Relaxed structures: IrCuAl

In IrCuAl, every Ir atom was replaced by Rh or Pt. Each began in the structure of IrCuAl, and the atoms and the lattice relaxed within its symmetry.

IrCuAl (Fmmm), unstable to distortion according to a learned potential, relaxed in PBE (VASP):
{"group": "Fmmm", "cell": {"a": 4.93, "b": 7.287, "c": 9.483}, "sites": [["Al", "8i", 0, 0, 0.3668], ["Cu", "8f", 0.25, 0.25, 0.25], ["Ir", "8h", 0, 0.1824, 0]]}

IrCuAl (Fmmm), unstable to distortion according to a learned potential, relaxed in SCAN (VASP) (doubtful: it relaxed to a cell whose proportions differ from the given one's by over 8%):
{"group": "Fmmm", "cell": {"a": 4.6, "b": 7.438, "c": 9.29}, "sites": [["Al", "8i", 0, 0, 0.3634], ["Cu", "8f", 0.25, 0.25, 0.25], ["Ir", "8h", 0, 0.1703, 0]]}

RhCuAl (Fmmm), unstable to distortion according to a learned potential, relaxed in PBE (VASP) (doubtful):
{"group": "Fmmm", "cell": {"a": 4.908, "b": 7.288, "c": 9.467}, "sites": [["Al", "8i", 0, 0, 0.3671], ["Cu", "8f", 0.25, 0.25, 0.25], ["Rh", "8h", 0, 0.1809, 0]]}

RhCuAl (Fmmm), unstable to distortion according to a learned potential, relaxed in SCAN (VASP):
{"group": "Fmmm", "cell": {"a": 4.804, "b": 7.222, "c": 9.27}, "sites": [["Al", "8i", 0, 0, 0.3646], ["Cu", "8f", 0.25, 0.25, 0.25], ["Rh", "8h", 0, 0.1796, 0]]}

PtCuAl (Fmmm), unstable to distortion according to a learned potential, relaxed in SCAN (VASP):
{"group": "Fmmm", "cell": {"a": 5.356, "b": 7.855, "c": 8.777}, "sites": [["Al", "8i", 0, 0, 0.3354], ["Cu", "8f", 0.25, 0.25, 0.25], ["Pt", "8h", 0, 0.2491, 0.5]]}
